Relaxed structures from a DFT study of P on Hf's site in HfO2 (Pca21)

They can include metastable forms and reference structures, such as a clean host or a free molecule. Learned potentials proposed many of the starting structures, and made any amorphous part.

A periodic cell (Hf31O64P, net moment 1 μB), relaxed in DD-RSH-CAM:
96
Lattice="10.4923 0 0 5.2462 -10.0601 0 5.2462 0 -10.1175" pbc="T T T"
Hf 13.345 -6.119 -10.06
Hf 10.672 -3.852 -10.112
Hf 15.921 -3.84 -10.098
Hf 13.303 -1.141 -10.105
P 10.914 -8.26 -9.981
Hf 18.472 -6.207 -10.04
O 14.533 -9.883 -8.861
O 11.858 -0.191 -8.879
O 19.668 -9.882 -8.824
O 11.901 -5.207 -8.819
O 17.145 -5.211 -8.826
O 14.533 -4.873 -8.838
O 9.27 -4.818 -8.842
O 6.705 -0.182 -8.807
O 11.153 -7.812 -8.506
O 16.455 -7.871 -8.332
O 8.564 -7.157 -8.255
O 13.807 -7.223 -8.312
O 11.206 -2.863 -8.332
O 5.955 -2.84 -8.315
O 8.587 -2.172 -8.291
O 13.84 -2.208 -8.319
Hf 5.071 -1.098 -7.659
Hf 12.998 -8.954 -7.578
Hf 18.207 -8.913 -7.619
Hf 7.675 -3.814 -7.57
Hf 12.941 -3.832 -7.55
Hf 10.33 -1.187 -7.605
Hf 15.567 -6.229 -7.542
Hf 10.259 -6.099 -7.516
O 11.718 -0.183 -6.362
O 9.098 -9.856 -6.31
O 14.339 -9.887 -6.341
O 6.423 -5.202 -6.303
O 11.662 -5.178 -6.279
O 14.288 -4.871 -6.308
O 9.047 -4.846 -6.308
O 6.455 -0.158 -6.328
O 12.364 -7.853 -5.862
O 7.15 -7.884 -5.781
O 9.774 -7.202 -5.786
O 15.011 -7.219 -5.765
O 7.154 -2.856 -5.772
O 12.393 -2.845 -5.78
O 4.536 -2.172 -5.818
O 9.793 -2.176 -5.796
Hf 10.663 -8.89 -5.053
Hf 15.926 -8.905 -5.065
Hf 5.398 -3.828 -5.06
Hf 13.31 -1.184 -5.079
Hf 8.025 -6.235 -5.027
Hf 13.265 -6.218 -5.03
Hf 10.656 -3.818 -4.983
Hf 8.056 -1.188 -5.045
O 11.914 -0.17 -3.87
O 9.276 -9.896 -3.784
O 14.539 -9.884 -3.833
O 6.652 -5.224 -3.775
O 11.926 -5.209 -3.762
O 9.289 -4.887 -3.78
O 14.545 -4.857 -3.792
O 6.66 -0.193 -3.805
O 11.21 -7.874 -3.283
O 5.962 -2.865 -3.254
O 3.344 -2.204 -3.283
O 8.61 -2.231 -3.314
O 5.972 -7.906 -3.22
O 8.563 -7.235 -3.225
O 13.859 -7.217 -3.222
O 11.217 -2.866 -3.208
Hf 7.689 -8.996 -2.556
Hf 5.115 -6.185 -2.58
Hf 12.953 -8.921 -2.527
Hf 10.315 -6.225 -2.514
Hf 12.954 -3.863 -2.485
Hf 7.708 -3.843 -2.518
Hf 5.075 -1.19 -2.512
Hf 10.326 -1.137 -2.46
O 14.191 -10.035 -1.39
O 1.388 -0.36 -1.393
O 3.845 -4.984 -1.254
O 9.089 -4.827 -1.25
O 6.406 -0.163 -1.273
O 9.098 -9.85 -1.25
O 6.475 -5.262 -1.24
O 11.684 -5.241 -1.236
O 4.508 -2.212 -0.756
O 12.431 -7.882 -0.723
O 9.718 -7.215 -0.725
O 1.957 -2.937 -0.665
O 7.149 -2.862 -0.742
O 9.796 -2.192 -0.713
O 7.041 -7.934 -0.567
O 4.68 -7.277 -0.539
Hf 10.653 -8.897 -0.001
Hf 2.747 -1.149 -0.004

A periodic cell (Hf31O64P, charge -1), relaxed in DD-RSH-CAM:
96
Lattice="10.4923 0 0 5.2462 -10.0601 0 5.2462 0 -10.1175" pbc="T T T"
Hf 15.892 -8.887 -10.106
P 10.858 -8.307 -10.08
Hf 18.518 -6.201 -10.054
Hf 13.323 -6.142 -10.064
Hf 10.671 -3.837 -10.102
Hf 15.925 -3.849 -10.081
Hf 7.992 -1.152 -10.112
Hf 13.302 -1.143 -10.081
O 14.517 -9.876 -8.853
O 11.833 -0.198 -8.872
O 11.924 -5.18 -8.828
O 17.168 -5.225 -8.821
O 14.552 -4.89 -8.831
O 9.292 -4.83 -8.829
O 19.607 -9.948 -8.744
O 6.727 -0.273 -8.74
O 11.212 -7.778 -8.557
O 16.456 -7.88 -8.312
O 8.577 -7.177 -8.264
O 13.828 -7.231 -8.314
O 5.953 -2.87 -8.288
O 11.215 -2.853 -8.316
O 13.86 -2.262 -8.331
O 8.611 -2.203 -8.294
Hf 12.952 -8.942 -7.595
Hf 18.202 -8.921 -7.604
Hf 7.688 -3.829 -7.564
Hf 10.315 -1.181 -7.598
Hf 5.073 -1.12 -7.632
Hf 10.293 -6.151 -7.547
Hf 15.57 -6.232 -7.542
Hf 12.947 -3.844 -7.541
O 11.71 -0.183 -6.352
O 9.088 -9.854 -6.267
O 14.32 -9.88 -6.34
O 6.43 -5.205 -6.294
O 11.666 -5.192 -6.284
O 9.058 -4.852 -6.304
O 14.297 -4.871 -6.299
O 6.435 -0.149 -6.296
O 12.361 -7.848 -5.851
O 7.148 -7.875 -5.773
O 9.778 -7.207 -5.793
O 15.011 -7.215 -5.756
O 7.156 -2.85 -5.77
O 12.397 -2.847 -5.767
O 4.53 -2.175 -5.801
O 9.79 -2.173 -5.787
Hf 15.923 -8.899 -5.056
Hf 5.403 -3.83 -5.05
Hf 10.652 -8.887 -5.034
Hf 8.034 -6.227 -5.028
Hf 13.27 -6.217 -5.023
Hf 10.656 -3.825 -4.998
Hf 8.053 -1.178 -5.039
Hf 13.301 -1.18 -5.049
O 11.914 -0.146 -3.862
O 9.28 -9.891 -3.757
O 14.539 -9.874 -3.825
O 6.662 -5.211 -3.772
O 11.923 -5.204 -3.764
O 9.292 -4.874 -3.775
O 14.546 -4.852 -3.785
O 6.663 -0.186 -3.787
O 11.212 -7.865 -3.269
O 5.96 -2.851 -3.253
O 3.341 -2.196 -3.265
O 8.607 -2.219 -3.309
O 5.96 -7.885 -3.223
O 8.576 -7.23 -3.236
O 13.851 -7.202 -3.203
O 11.207 -2.855 -3.216
Hf 7.676 -8.967 -2.519
Hf 12.952 -8.914 -2.513
Hf 5.115 -6.172 -2.542
Hf 10.317 -6.213 -2.508
Hf 7.708 -3.832 -2.51
Hf 12.943 -3.85 -2.483
Hf 5.074 -1.178 -2.497
Hf 10.328 -1.135 -2.445
O 1.432 -0.407 -1.411
O 8.917 -0.004 -1.392
O 6.479 -5.197 -1.251
O 3.836 -4.898 -1.257
O 6.395 -0.142 -1.264
O 9.105 -9.827 -1.231
O 11.691 -5.239 -1.237
O 9.082 -4.83 -1.243
O 12.454 -7.883 -0.705
O 9.748 -7.199 -0.721
O 7.143 -2.834 -0.742
O 4.518 -2.184 -0.736
O 9.803 -2.199 -0.705
O 7.06 -7.861 -0.649
O 1.954 -2.942 -0.649
O 4.727 -7.083 -0.54
